Monoclinic BaCuBiS3 from first principles

BaCuBiS3 was built from BaAgBiS3 (P21/m) by replacing Ag by Cu.

How was it computed?
VASP relaxed the cell in r2SCAN, with PBE PAW potentials (S, Cu, Ba_sv_GW, Bi_d), a 520 eV cutoff, Gaussian smearing of 0.02 eV. That geometry also served for the hybrid HSE06 (VASP). A copy was also relaxed with PBEsol (VASP).

Computing times, on virtual CPUs of a shared Intel Xeon server
Method | k-points | One run
r2SCAN (VASP) | 3×6×3 | 5.3 min on 6 CPUs
PBEsol (VASP) | 3×6×3 | 7.1 min on 1 CPU
SCAN (VASP) | 3×6×3 | 13 min on 2 CPUs
r2SCAN0 (VASP) | 2×3×2 | 3.6 min on 12 CPUs
HSE06 (VASP) | 2×3×2 | 3.5 min on 12 CPUs
One run is the wall time to compute the 12-atom cell from scratch, at fixed geometry with those k-points, plus any analysis of its bands, orbitals and charges, which differs between methods.

Spin-orbit coupling is left out of the properties listed below, though the crystal holds Bi. The formation energy's elemental references include the S8 molecule.

Where are the atoms?
data_BaCuBiS3
_symmetry_space_group_name_H-M 'P21/m'
_symmetry_Int_Tables_number 11
_cell_length_a 8.712
_cell_length_b 4.056
_cell_length_c 8.876
_cell_angle_alpha 90
_cell_angle_beta 104.44
_cell_angle_gamma 90
loop_
_atom_site_label
_atom_site_fract_x
_atom_site_fract_y
_atom_site_fract_z
S1 0.1115 0.75 0.3621
S2 0.4423 0.25 0.6693
S3 0.1987 0.25 0.0183
Cu1 0.0787 0.75 0.0873
Ba1 0.8145 0.25 0.2577
Bi1 0.3319 0.25 0.3368

What is known of its stability?
At 0 K, the machine-learned potential MACE-MPA-0 finds no imaginary vibration in a supercell of 24 atoms.

What does the calculation predict?
Property | r2SCAN | HSE06 | PBEsol
Band gap (eV) | 1.15 | 1.90 | 0.94
Formation energy (eV/atom) | −1.091 | n/a | −0.981
Volume per atom (Å³) | 25.31 | n/a | 24.40
Harmonic-mean electron mass (m_e) | 0.436 | n/a | 0.411

In r2SCAN the gap is nearly direct; the valence edge is mainly Cu d and S p; the conduction edge is mainly Bi p. r2SCAN0 typically makes a semiconductor's gap 0.7 eV too wide. The hybrid r2SCAN0 in the program VASP disagrees on the band gap, giving 2.79 eV.